Relaxed structures: TaNb2V2N5

In TaNb2V2N5, every V atom was replaced by Ti or Ru. Each began in the structure of TaNb2V2N5, and the atoms and the lattice relaxed within its symmetry.

TaNb2V2N5 (P3m1), relaxed in optB88-vdW (VASP):
{"group": "P3m1", "cell": {"a": 2.888, "c": 13.976}, "sites": [["N", "1c", "2/3", "1/3", 0.0091], ["N", "1c", "2/3", "1/3", 0.1952], ["N", "1c", "2/3", "1/3", 0.4047], ["N", "1c", "2/3", "1/3", 0.5914], ["N", "1c", "2/3", "1/3", 0.7997], ["Nb", "1a", 0, 0, 0.2999], ["Nb", "1a", 0, 0, 0.9048], ["Ta", "1a", 0, 0, 0.6954], ["V", "1a", 0, 0, 0.1023], ["V", "1a", 0, 0, 0.4975]]}

TaNb2V2N5 (P3m1), relaxed in BEEF-vdW (VASP):
{"group": "P3m1", "cell": {"a": 2.891, "c": 13.996}, "sites": [["N", "1c", "2/3", "1/3", 0.0088], ["N", "1c", "2/3", "1/3", 0.1953], ["N", "1c", "2/3", "1/3", 0.4046], ["N", "1c", "2/3", "1/3", 0.5918], ["N", "1c", "2/3", "1/3", 0.7996], ["Nb", "1a", 0, 0, 0.2999], ["Nb", "1a", 0, 0, 0.9047], ["Ta", "1a", 0, 0, 0.6956], ["V", "1a", 0, 0, 0.1022], ["V", "1a", 0, 0, 0.4976]]}

TaNb2V2N5 (P3m1), relaxed in r2SCAN (our DFT code):
{"group": "P3m1", "cell": {"a": 2.875, "c": 13.913}, "sites": [["N", "1c", "2/3", "1/3", 0.0092], ["N", "1c", "2/3", "1/3", 0.195], ["N", "1c", "2/3", "1/3", 0.4051], ["N", "1c", "2/3", "1/3", 0.5917], ["N", "1c", "2/3", "1/3", 0.7991], ["Nb", "1a", 0, 0, 0.3], ["Nb", "1a", 0, 0, 0.9046], ["Ta", "1a", 0, 0, 0.6954], ["V", "1a", 0, 0, 0.1022], ["V", "1a", 0, 0, 0.4977]]}

TaNb2Ti2N5 (P3m1), relaxed in optB88-vdW (VASP):
{"group": "P3m1", "cell": {"a": 2.94, "c": 14.048}, "sites": [["N", "1c", "2/3", "1/3", 0.0038], ["N", "1c", "2/3", "1/3", 0.1988], ["N", "1c", "2/3", "1/3", 0.4011], ["N", "1c", "2/3", "1/3", 0.5968], ["N", "1c", "2/3", "1/3", 0.7997], ["Nb", "1a", 0, 0, 0.2999], ["Nb", "1a", 0, 0, 0.9035], ["Ta", "1a", 0, 0, 0.6969], ["Ti", "1a", 0, 0, 0.1017], ["Ti", "1a", 0, 0, 0.4979]]}

TaNb2Ti2N5 (P3m1), relaxed in BEEF-vdW (VASP):
{"group": "P3m1", "cell": {"a": 2.943, "c": 14.073}, "sites": [["N", "1c", "2/3", "1/3", 0.0035], ["N", "1c", "2/3", "1/3", 0.1989], ["N", "1c", "2/3", "1/3", 0.401], ["N", "1c", "2/3", "1/3", 0.5971], ["N", "1c", "2/3", "1/3", 0.7996], ["Nb", "1a", 0, 0, 0.2999], ["Nb", "1a", 0, 0, 0.9035], ["Ta", "1a", 0, 0, 0.697], ["Ti", "1a", 0, 0, 0.1017], ["Ti", "1a", 0, 0, 0.4979]]}

TaNb2Ti2N5 (P3m1), relaxed in r2SCAN (our DFT code):
{"group": "P3m1", "cell": {"a": 2.929, "c": 13.987}, "sites": [["N", "1c", "2/3", "1/3", 0.0039], ["N", "1c", "2/3", "1/3", 0.1985], ["N", "1c", "2/3", "1/3", 0.4015], ["N", "1c", "2/3", "1/3", 0.597], ["N", "1c", "2/3", "1/3", 0.7992], ["Nb", "1a", 0, 0, 0.3], ["Nb", "1a", 0, 0, 0.9033], ["Ta", "1a", 0, 0, 0.6969], ["Ti", "1a", 0, 0, 0.1017], ["Ti", "1a", 0, 0, 0.498]]}

TaNb2Ru2N5 (P3m1), unstable to distortion according to a learned potential, relaxed in optB88-vdW (VASP):
{"group": "P3m1", "cell": {"a": 2.958, "c": 14.254}, "sites": [["N", "1c", "2/3", "1/3", 0.2067], ["N", "1c", "2/3", "1/3", 0.393], ["N", "1c", "2/3", "1/3", 0.6096], ["N", "1c", "2/3", "1/3", 0.7995], ["N", "1c", "2/3", "1/3", 0.992], ["Nb", "1a", 0, 0, 0.2996], ["Nb", "1a", 0, 0, 0.9036], ["Ru", "1a", 0, 0, 0.1008], ["Ru", "1a", 0, 0, 0.498], ["Ta", "1a", 0, 0, 0.6972]]}

TaNb2Ru2N5 (P3m1), unstable to distortion according to a learned potential, relaxed in BEEF-vdW (VASP):
{"group": "P3m1", "cell": {"a": 2.963, "c": 14.302}, "sites": [["N", "1c", "2/3", "1/3", 0.2073], ["N", "1c", "2/3", "1/3", 0.3925], ["N", "1c", "2/3", "1/3", 0.6108], ["N", "1c", "2/3", "1/3", 0.7994], ["N", "1c", "2/3", "1/3", 0.9908], ["Nb", "1a", 0, 0, 0.2996], ["Nb", "1a", 0, 0, 0.9034], ["Ru", "1a", 0, 0, 0.1009], ["Ru", "1a", 0, 0, 0.4978], ["Ta", "1a", 0, 0, 0.6973]]}

TaNb2Ru2N5 (P3m1), unstable to distortion according to a learned potential, relaxed in r2SCAN (our DFT code):
{"group": "P3m1", "cell": {"a": 2.946, "c": 14.138}, "sites": [["N", "1c", "2/3", "1/3", 0.2057], ["N", "1c", "2/3", "1/3", 0.3944], ["N", "1c", "2/3", "1/3", 0.6089], ["N", "1c", "2/3", "1/3", 0.799], ["N", "1c", "2/3", "1/3", 0.9934], ["Nb", "1a", 0, 0, 0.2996], ["Nb", "1a", 0, 0, 0.9038], ["Ru", "1a", 0, 0, 0.101], ["Ru", "1a", 0, 0, 0.4975], ["Ta", "1a", 0, 0, 0.6967]]}

TaNb2Ti2N5 (P3m1), held on the lattice of TaNb2V2N5, relaxed in PBEsol (our DFT code):
{"group": "P3m1", "cell": {"a": 2.859, "c": 13.836}, "sites": [["N", "1c", "2/3", "1/3", 0.0044], ["N", "1c", "2/3", "1/3", 0.1984], ["N", "1c", "2/3", "1/3", 0.4015], ["N", "1c", "2/3", "1/3", 0.5962], ["N", "1c", "2/3", "1/3", 0.7996], ["Nb", "1a", 0, 0, 0.2999], ["Nb", "1a", 0, 0, 0.9036], ["Ta", "1a", 0, 0, 0.6968], ["Ti", "1a", 0, 0, 0.1018], ["Ti", "1a", 0, 0, 0.4979]]}

TaNb2Ti2N5 (P3m1), held on the lattice of TaNb2V2N5, relaxed in optB88-vdW (VASP):
{"group": "P3m1", "cell": {"a": 2.888, "c": 13.976}, "sites": [["N", "1c", "2/3", "1/3", 0.0044], ["N", "1c", "2/3", "1/3", 0.1984], ["N", "1c", "2/3", "1/3", 0.4014], ["N", "1c", "2/3", "1/3", 0.596], ["N", "1c", "2/3", "1/3", 0.7998], ["Nb", "1a", 0, 0, 0.2999], ["Nb", "1a", 0, 0, 0.9037], ["Ta", "1a", 0, 0, 0.6968], ["Ti", "1a", 0, 0, 0.1018], ["Ti", "1a", 0, 0, 0.4978]]}

TaNb2Ti2N5 (P3m1), held on the lattice of TaNb2V2N5, relaxed in BEEF-vdW (VASP):
{"group": "P3m1", "cell": {"a": 2.891, "c": 13.996}, "sites": [["N", "1c", "2/3", "1/3", 0.0042], ["N", "1c", "2/3", "1/3", 0.1985], ["N", "1c", "2/3", "1/3", 0.4013], ["N", "1c", "2/3", "1/3", 0.5964], ["N", "1c", "2/3", "1/3", 0.7998], ["Nb", "1a", 0, 0, 0.2999], ["Nb", "1a", 0, 0, 0.9036], ["Ta", "1a", 0, 0, 0.6969], ["Ti", "1a", 0, 0, 0.1017], ["Ti", "1a", 0, 0, 0.4978]]}

TaNb2Ti2N5 (P3m1), held on the lattice of TaNb2V2N5, relaxed in r2SCAN (our DFT code):
{"group": "P3m1", "cell": {"a": 2.875, "c": 13.913}, "sites": [["N", "1c", "2/3", "1/3", 0.0046], ["N", "1c", "2/3", "1/3", 0.1981], ["N", "1c", "2/3", "1/3", 0.4019], ["N", "1c", "2/3", "1/3", 0.5962], ["N", "1c", "2/3", "1/3", 0.7993], ["Nb", "1a", 0, 0, 0.3], ["Nb", "1a", 0, 0, 0.9035], ["Ta", "1a", 0, 0, 0.6967], ["Ti", "1a", 0, 0, 0.1017], ["Ti", "1a", 0, 0, 0.498]]}
